Relaxed structures: CdHgZnS3

One point defect at a time was put into CdHgZnS3: Zn-on-S antisite (next to 1 Cd, 2 Hg and 1 Zn); Cd-on-Zn antisite (site 1 of 2); H interstitial. The perfect cell has 24 atoms. Its lattice was held, and the atoms relaxed.

CdHgZnS3 (Pmm2), relaxed in LDA (CP2K):
{"group": "Pmm2", "cell": {"a": 3.963, "b": 11.968, "c": 5.672}, "sites": [["Cd", "2g", 0, 0.3371, 0.0018], ["Hg", "2h", 0.5, 0.1634, 0.5037], ["S", "1b", 0, 0.5, 0.2814], ["S", "1c", 0.5, 0, 0.7832], ["S", "2g", 0, 0.1577, 0.2298], ["S", "2h", 0.5, 0.3437, 0.7333], ["Zn", "1a", 0, 0, 0.9999], ["Zn", "1d", 0.5, 0.5, 0.4982]]}

A neutral Zn-on-S antisite (next to 1 Cd, 2 Hg and 1 Zn) in CdHgZnS3 (Pmm2), 24-atom cell, relaxed in r2SCAN (our DFT code):
24
Lattice="-4.0225 0 -5.7582 4.0225 0 -5.7582 0 -12.1521 0" pbc="T T T"
Zn 0 -10.151 -10.764
S 0 -1.909 -10.211
S 0 -6.079 -10.02
Zn -1.941 -6.028 -8.681
Zn 1.941 -6.028 -8.681
Hg -1.973 -1.996 -8.591
Hg 1.973 -1.996 -8.591
Hg -1.443 -10.165 -8.496
Hg 1.443 -10.165 -8.496
S -1.843 -7.878 -7.297
S 1.843 -7.878 -7.297
S -1.968 -4.171 -7.273
S 1.968 -4.171 -7.273
S -1.926 -0.062 -6.92
S 1.926 -0.062 -6.92
Cd 0 -4.131 -5.688
Zn 0 -12.109 -5.479
Cd 0 -8.165 -5.522
S 0 -1.971 -4.334
S 0 -10.256 -4.109
S 0 -6.069 -4.066
Cd 0 -7.86 -0.387
Zn 0 -0.294 -0.326
Cd 0 -4.078 -0.048

A neutral Zn-on-S antisite (next to 1 Cd, 2 Hg and 1 Zn) in CdHgZnS3 (Pmm2), 24-atom cell, relaxed in PBEsol (our DFT code):
24
Lattice="-3.9948 0 -5.7061 3.9948 0 -5.7061 0 -12.0514 0" pbc="T T T"
Zn 0 -10.077 -10.687
S 0 -1.902 -10.104
S 0 -6.025 -9.906
Zn -1.938 -5.984 -8.585
Zn 1.938 -5.984 -8.585
Hg -1.477 -10.077 -8.468
Hg 1.477 -10.077 -8.468
Hg -1.964 -1.982 -8.505
Hg 1.964 -1.982 -8.505
S -1.838 -7.841 -7.226
S 1.838 -7.841 -7.226
S -1.957 -4.136 -7.192
S 1.957 -4.136 -7.192
S -1.91 -0.037 -6.879
S 1.91 -0.037 -6.879
Cd 0 -4.092 -5.625
Zn 0 -12.007 -5.454
Cd 0 -8.099 -5.48
S 0 -1.95 -4.294
S 0 -10.169 -4.071
S 0 -6.027 -4.028
Cd 0 -7.758 -0.354
Zn 0 -0.302 -0.316
Cd 0 -4.043 -0.034

A neutral Zn-on-S antisite (next to 1 Cd, 2 Hg and 1 Zn) in CdHgZnS3 (Pmm2), 24-atom cell, relaxed in LDA (CP2K):
24
Lattice="-3.9633 0 -5.6724 3.9633 0 -5.6724 0 -11.9678 0" pbc="T T T"
Zn 0 -10.013 -10.567
S 0 -1.862 -10.06
S 0 -5.992 -9.851
Zn -1.918 -5.947 -8.54
Zn 1.918 -5.947 -8.54
Hg -1.936 -1.965 -8.455
Hg 1.936 -1.965 -8.455
Hg -1.487 -10.014 -8.425
Hg 1.487 -10.014 -8.425
S -1.822 -7.796 -7.198
S 1.822 -7.796 -7.198
S -1.937 -4.111 -7.163
S 1.937 -4.111 -7.163
S -1.886 -0.03 -6.839
S 1.886 -0.03 -6.839
Cd 0 -4.057 -5.587
Zn 0 -11.926 -5.424
Cd 0 -8.044 -5.444
S 0 -1.925 -4.259
S 0 -10.11 -4.036
S 0 -5.985 -3.994
Cd 0 -7.75 -0.341
Zn 0 -0.25 -0.315
Cd 0 -4.009 -0.036

A neutral Cd-on-Zn antisite (site 1 of 2) in CdHgZnS3 (Pmm2), 24-atom cell, relaxed in r2SCAN (our DFT code):
{"group": "Amm2", "cell": {"a": 12.152, "b": 8.045, "c": 11.516}, "sites": [["Cd", "2b", 0.5, 0, 0.0023], ["Cd", "8f", 0.333, 0.2494, 0.2495], ["Hg", "4c", 0.1566, 0, 0.9999], ["Hg", "4c", 0.1639, 0, 0.4966], ["S", "2a", 0, 0, 0.3574], ["S", "2a", 0, 0, 0.8547], ["S", "4c", 0.331, 0, 0.8785], ["S", "4c", 0.3443, 0, 0.3825], ["S", "4e", 0.5, 0.2353, 0.6193], ["S", "8f", 0.1565, 0.2497, 0.6338], ["Zn", "2b", 0.5, 0, 0.5011], ["Zn", "4d", 0, 0.2496, 0.2487]]}

A neutral Cd-on-Zn antisite (site 1 of 2) in CdHgZnS3 (Pmm2), 24-atom cell, relaxed in PBEsol (our DFT code):
{"group": "Amm2", "cell": {"a": 12.051, "b": 7.99, "c": 11.412}, "sites": [["Cd", "2b", 0.5, 0, 0.0021], ["Cd", "8f", 0.3331, 0.2492, 0.2495], ["Hg", "4c", 0.1572, 0, 0.0001], ["Hg", "4c", 0.164, 0, 0.4971], ["S", "2a", 0, 0, 0.358], ["S", "2a", 0, 0, 0.8553], ["S", "4c", 0.331, 0, 0.8781], ["S", "4c", 0.3438, 0, 0.3822], ["S", "4e", 0.5, 0.2357, 0.6191], ["S", "8f", 0.1568, 0.2498, 0.6335], ["Zn", "2b", 0.5, 0, 0.5008], ["Zn", "4d", 0, 0.2495, 0.2492]]}

A neutral Cd-on-Zn antisite (site 1 of 2) in CdHgZnS3 (Pmm2), 24-atom cell, relaxed in LDA (CP2K):
{"group": "Amm2", "cell": {"a": 11.968, "b": 7.927, "c": 11.345}, "sites": [["Cd", "2b", 0.5, 0, 0.0021], ["Cd", "8f", 0.3327, 0.2491, 0.2493], ["Hg", "4c", 0.1561, 0, 0.0002], ["Hg", "4c", 0.1636, 0, 0.4968], ["S", "2a", 0, 0, 0.3575], ["S", "2a", 0, 0, 0.8545], ["S", "4c", 0.3301, 0, 0.8788], ["S", "4c", 0.3439, 0, 0.3831], ["S", "4e", 0.5, 0.2346, 0.619], ["S", "8f", 0.1558, 0.2496, 0.6333], ["Zn", "2b", 0.5, 0, 0.5007], ["Zn", "4d", 0, 0.2495, 0.2496]]}

A neutral H interstitial in CdHgZnS3 (Pmm2), 24-atom cell, relaxed in r2SCAN (our DFT code):
25
Lattice="-4.0225 0 -5.7582 4.0225 0 -5.7582 0 -12.1521 0" pbc="T T T"
Zn 0.015 -12.099 -11.478
S -0.207 -1.91 -10.333
S -0.081 -10.177 -10.208
S -0.053 -6.062 -9.912
Zn 1.957 -6.109 -8.676
H 1.957 -0.769 -7.679
S -2.065 -7.925 -7.287
S 1.957 -7.941 -7.274
S 1.957 -4.282 -7.297
S -2.065 -4.186 -7.289
S -2.065 -12.118 -7.019
S 1.957 -11.786 -6.878
Cd -0.055 -8.007 -5.767
Cd 3.97 -8.007 -5.767
Cd -0.032 -4.12 -5.799
Cd 3.946 -4.12 -5.799
Zn -0.123 -12.099 -5.72
S 0.099 -1.91 -4.574
S -0.027 -10.177 -4.45
S -0.055 -6.062 -4.154
Hg -2.065 -2.352 -3.255
Hg -2.065 -9.966 -3.007
Zn 1.957 -6.055 -2.915
Hg 1.957 -10.11 -2.821
Hg 1.957 -1.999 -2.806

A neutral H interstitial in CdHgZnS3 (Pmm2), 24-atom cell, relaxed in PBEsol (our DFT code):
25
Lattice="-3.9948 0 -5.7061 3.9948 0 -5.7061 0 -12.0514 0" pbc="T T T"
Zn 0.004 -11.993 -11.379
S -0.227 -1.886 -10.208
S -0.096 -10.083 -10.118
S -0.059 -6.002 -9.816
Zn 1.944 -6.046 -8.593
Hg -2.051 -1.982 -8.43
H 1.944 -0.828 -7.641
S -2.051 -7.855 -7.204
S 1.944 -7.877 -7.214
S -2.051 -4.154 -7.193
S 1.944 -4.192 -7.244
S -2.051 -12.003 -6.943
S 1.944 -11.731 -6.852
Zn -0.112 -11.993 -5.673
Cd -0.049 -7.932 -5.713
Cd 3.937 -7.932 -5.713
Cd -0.021 -4.081 -5.735
Cd 3.909 -4.081 -5.735
S 0.119 -1.886 -4.502
S -0.012 -10.083 -4.412
S -0.049 -6.002 -4.11
Hg -2.051 -2.408 -3.344
Hg -2.051 -9.895 -2.992
Zn 1.944 -6.004 -2.879
Hg 1.944 -10.009 -2.793

A neutral H interstitial in CdHgZnS3 (Pmm2), 24-atom cell, relaxed in LDA (CP2K):
25
Lattice="-3.9633 0 -5.6724 3.9633 0 -5.6724 0 -11.9678 0" pbc="T T T"
Zn 0.018 -11.906 -11.315
S -0.192 -1.873 -10.16
S -0.068 -10.023 -10.045
S -0.054 -5.963 -9.764
Zn 1.928 -6.013 -8.558
Hg -2.035 -1.957 -8.429
H 1.928 -0.835 -7.553
S -2.035 -7.804 -7.192
S 1.928 -7.812 -7.169
S 1.928 -4.185 -7.215
S -2.035 -4.118 -7.194
S -2.035 -11.923 -6.922
S 1.928 -11.632 -6.758
Cd -0.059 -7.889 -5.681
Cd 3.916 -7.889 -5.681
Cd -0.034 -4.051 -5.715
Cd 3.891 -4.051 -5.715
Zn -0.125 -11.906 -5.642
S 0.086 -1.873 -4.488
S -0.039 -10.023 -4.372
S -0.052 -5.963 -4.091
Hg -2.035 -2.311 -3.224
Hg -2.035 -9.853 -2.912
Zn 1.928 -5.963 -2.882
Hg 1.928 -9.948 -2.804
